Relaxed structures: CdZn2S2Se

Biaxial strain was applied to CdZn2S2Se in the (001) plane. Positive strain is tensile. Indices refer to the conventional cell of the ordered crystal (C222). The atoms and the rest of the lattice relaxed, so that the only stress is the imposed one.

CdZn2S2Se (C222), relaxed in HSE06:
{"group": "C222", "cell": {"a": 3.814, "b": 7.042, "c": 9.118}, "sites": [["Cd", "2c", 0, 0.5, 0.5], ["S", "4k", 0.25, 0.25, 0.3229], ["Se", "2b", 0, 0.5, 0], ["Zn", "4k", 0.25, 0.25, 0.8341]]}

CdZn2S2Se (C222), relaxed in HISS:
{"group": "C222", "cell": {"a": 3.794, "b": 7.003, "c": 9.074}, "sites": [["Cd", "2c", 0, 0.5, 0.5], ["S", "4k", 0.25, 0.25, 0.3227], ["Se", "2b", 0, 0.5, 0], ["Zn", "4k", 0.25, 0.25, 0.8342]]}

CdZn2S2Se (C222), +0.5% biaxial strain in the (001) plane, relaxed in HSE06:
{"group": "C222", "cell": {"a": 3.833, "b": 7.078, "c": 9.08}, "sites": [["Cd", "2c", 0, 0.5, 0.5], ["S", "4k", 0.25, 0.25, 0.323], ["Se", "2b", 0, 0.5, 0], ["Zn", "4k", 0.25, 0.25, 0.8341]]}

CdZn2S2Se (C222), +0.5% biaxial strain in the (001) plane, relaxed in PBEsol:
{"group": "C222", "cell": {"a": 3.79, "b": 7.021, "c": 8.936}, "sites": [["Cd", "2c", 0, 0.5, 0.5], ["S", "4k", 0.25, 0.25, 0.3221], ["Se", "2b", 0, 0.5, 0], ["Zn", "4k", 0.25, 0.25, 0.8343]]}

CdZn2S2Se (C222), +0.5% biaxial strain in the (001) plane, relaxed in r2SCAN:
{"group": "C222", "cell": {"a": 3.812, "b": 7.064, "c": 9.065}, "sites": [["Cd", "2c", 0, 0.5, 0.5], ["S", "4k", 0.25, 0.25, 0.3218], ["Se", "2b", 0, 0.5, 0], ["Zn", "4k", 0.25, 0.25, 0.8346]]}

CdZn2S2Se (C222), +0.5% biaxial strain in the (001) plane, relaxed in HISS:
{"group": "C222", "cell": {"a": 3.813, "b": 7.038, "c": 9.037}, "sites": [["Cd", "2c", 0, 0.5, 0.5], ["S", "4k", 0.25, 0.25, 0.3228], ["Se", "2b", 0, 0.5, 0], ["Zn", "4k", 0.25, 0.25, 0.8341]]}

CdZn2S2Se (C222), +1% biaxial strain in the (001) plane, relaxed in HSE06:
{"group": "C222", "cell": {"a": 3.853, "b": 7.113, "c": 9.042}, "sites": [["Cd", "2c", 0, 0.5, 0.5], ["S", "4k", 0.25, 0.25, 0.323], ["Se", "2b", 0, 0.5, 0], ["Zn", "4k", 0.25, 0.25, 0.8341]]}

CdZn2S2Se (C222), +1% biaxial strain in the (001) plane, relaxed in PBEsol:
{"group": "C222", "cell": {"a": 3.809, "b": 7.056, "c": 8.894}, "sites": [["Cd", "2c", 0, 0.5, 0.5], ["S", "4k", 0.25, 0.25, 0.3222], ["Se", "2b", 0, 0.5, 0], ["Zn", "4k", 0.25, 0.25, 0.8343]]}

CdZn2S2Se (C222), +1% biaxial strain in the (001) plane, relaxed in r2SCAN:
{"group": "C222", "cell": {"a": 3.831, "b": 7.099, "c": 9.027}, "sites": [["Cd", "2c", 0, 0.5, 0.5], ["S", "4k", 0.25, 0.25, 0.3219], ["Se", "2b", 0, 0.5, 0], ["Zn", "4k", 0.25, 0.25, 0.8346]]}

CdZn2S2Se (C222), +1% biaxial strain in the (001) plane, relaxed in HISS:
{"group": "C222", "cell": {"a": 3.832, "b": 7.073, "c": 8.999}, "sites": [["Cd", "2c", 0, 0.5, 0.5], ["S", "4k", 0.25, 0.25, 0.3228], ["Se", "2b", 0, 0.5, 0], ["Zn", "4k", 0.25, 0.25, 0.8341]]}

CdZn2S2Se (C222), +1.5% biaxial strain in the (001) plane, relaxed in HSE06:
{"group": "C222", "cell": {"a": 3.872, "b": 7.148, "c": 9.005}, "sites": [["Cd", "2c", 0, 0.5, 0.5], ["S", "4k", 0.25, 0.25, 0.3231], ["Se", "2b", 0, 0.5, 0], ["Zn", "4k", 0.25, 0.25, 0.834]]}

CdZn2S2Se (C222), +1.5% biaxial strain in the (001) plane, relaxed in PBEsol:
{"group": "C222", "cell": {"a": 3.828, "b": 7.09, "c": 8.853}, "sites": [["Cd", "2c", 0, 0.5, 0.5], ["S", "4k", 0.25, 0.25, 0.3222], ["Se", "2b", 0, 0.5, 0], ["Zn", "4k", 0.25, 0.25, 0.8343]]}

CdZn2S2Se (C222), +1.5% biaxial strain in the (001) plane, relaxed in r2SCAN:
{"group": "C222", "cell": {"a": 3.85, "b": 7.134, "c": 8.989}, "sites": [["Cd", "2c", 0, 0.5, 0.5], ["S", "4k", 0.25, 0.25, 0.3219], ["Se", "2b", 0, 0.5, 0], ["Zn", "4k", 0.25, 0.25, 0.8345]]}

CdZn2S2Se (C222), +1.5% biaxial strain in the (001) plane, relaxed in HISS:
{"group": "C222", "cell": {"a": 3.851, "b": 7.108, "c": 8.962}, "sites": [["Cd", "2c", 0, 0.5, 0.5], ["S", "4k", 0.25, 0.25, 0.3229], ["Se", "2b", 0, 0.5, 0], ["Zn", "4k", 0.25, 0.25, 0.834]]}

CdZn2S2Se (C222), +1.5% biaxial strain in the (001) plane, other dimensions held, relaxed in HSE06:
{"group": "C222", "cell": {"a": 3.872, "b": 7.148, "c": 9.118}, "sites": [["Cd", "2c", 0, 0.5, 0.5], ["S", "4k", 0.25, 0.25, 0.323], ["Se", "2b", 0, 0.5, 0], ["Zn", "4k", 0.25, 0.25, 0.8339]]}

CdZn2S2Se (C222), +1.5% biaxial strain in the (001) plane, other dimensions held, relaxed in PBEsol:
{"group": "C222", "cell": {"a": 3.828, "b": 7.09, "c": 8.977}, "sites": [["Cd", "2c", 0, 0.5, 0.5], ["S", "4k", 0.25, 0.25, 0.3222], ["Se", "2b", 0, 0.5, 0], ["Zn", "4k", 0.25, 0.25, 0.8342]]}

CdZn2S2Se (C222), +1.5% biaxial strain in the (001) plane, other dimensions held, relaxed in r2SCAN:
{"group": "C222", "cell": {"a": 3.85, "b": 7.134, "c": 9.103}, "sites": [["Cd", "2c", 0, 0.5, 0.5], ["S", "4k", 0.25, 0.25, 0.3219], ["Se", "2b", 0, 0.5, 0], ["Zn", "4k", 0.25, 0.25, 0.8344]]}

CdZn2S2Se (C222), +1.5% biaxial strain in the (001) plane, other dimensions held, relaxed in HISS:
{"group": "C222", "cell": {"a": 3.851, "b": 7.108, "c": 9.074}, "sites": [["Cd", "2c", 0, 0.5, 0.5], ["S", "4k", 0.25, 0.25, 0.3229], ["Se", "2b", 0, 0.5, 0], ["Zn", "4k", 0.25, 0.25, 0.834]]}
